Relaxed structures: TiMoC

Films of TiMoC with (100) faces were cut to different thicknesses. Each has the bulk's composition, and bare surfaces. The in-plane lattice was held at the bulk's, and all atoms relaxed.

The (100) surface of TiMoC (I-4m2), 4.3 Å film, relaxed in PBE (VASP):
12
Lattice="4.2668 0 0 0 8.5777 0 0 0 15.1334" pbc="T T F"
C 0 2.091 6.297
C 2.133 4.33 6.276
Ti 2.133 2.241 6.494
Ti 2.133 6.401 6.621
Mo 0 0.129 6.739
Mo 0 4.108 6.654
Mo 2.133 4.418 8.394
Ti 0 2.113 8.513
Mo 2.133 8.397 8.479
Ti 0 6.529 8.64
C 2.133 6.38 8.836
C 0 0.041 8.857

The (100) surface of TiMoC (I-4m2), 6.4 Å film, relaxed in PBE (VASP):
18
Lattice="4.2668 0 0 0 8.5777 0 0 0 17.2668" pbc="T T F"
C 0 2.134 6.357
C 2.133 4.315 6.399
Ti 2.133 2.248 6.558
Ti 2.133 6.354 6.562
Mo 0 0.172 6.674
Mo 0 4.125 6.709
C 0 0.009 8.633
Ti 0 2.156 8.633
Mo 2.133 4.343 8.633
C 2.133 6.385 8.633
Ti 0 6.452 8.633
Mo 2.133 8.435 8.633
Mo 0 0.172 10.593
Mo 0 4.125 10.558
Ti 2.133 2.248 10.709
Ti 2.133 6.354 10.705
C 0 2.134 10.909
C 2.133 4.315 10.868

The (100) surface of TiMoC (I-4m2), 8.5 Å film, relaxed in PBE (VASP):
24
Lattice="4.2668 0 0 0 8.5777 0 0 0 19.4003" pbc="T T F"
C 0 2.119 6.378
C 2.133 4.318 6.395
Ti 2.133 6.373 6.543
Ti 2.133 2.243 6.594
Mo 0 0.144 6.688
Mo 0 4.123 6.705
Ti 0 2.132 8.648
Mo 2.133 4.391 8.638
C 2.133 6.413 8.612
Ti 0 6.46 8.643
Mo 2.133 8.45 8.603
C 0 0.01 8.679
C 2.133 4.299 10.722
Mo 0 0.103 10.762
C 0 2.124 10.788
Ti 2.133 2.172 10.758
Mo 0 4.161 10.797
Ti 2.133 6.421 10.752
Mo 2.133 4.433 12.712
Mo 2.133 8.412 12.696
Ti 0 6.532 12.807
Ti 0 2.084 12.857
C 0 0.029 13.005
C 2.133 6.408 13.022
